Relaxed structures: Zn

In pure Zn, one Zn atom in 27 was replaced by Sn or Bi. All runs used one cell of 27 atoms, in which the atoms and the lattice relaxed.

Sn substituting for Zn in Zn (Fm-3m), 1 in 27, relaxed in PBEsol (VASP):
{"group": "Fm-3m", "cell": {"a": 11.669}, "sites": [["Sn", "4a", 0, 0, 0], ["Zn", "24e", 0, 0, 0.3327], ["Zn", "32f", 0.1666, 0.1666, 0.3334], ["Zn", "48h", 0, 0.1713, 0.1713]]}

Bi substituting for Zn in Zn (Fm-3m), 1 in 27, relaxed in PBEsol (VASP):
{"group": "Fm-3m", "cell": {"a": 11.746}, "sites": [["Bi", "4a", 0, 0, 0], ["Zn", "24e", 0, 0, 0.3323], ["Zn", "32f", 0.1666, 0.1666, 0.3334], ["Zn", "48h", 0, 0.1735, 0.1735]]}
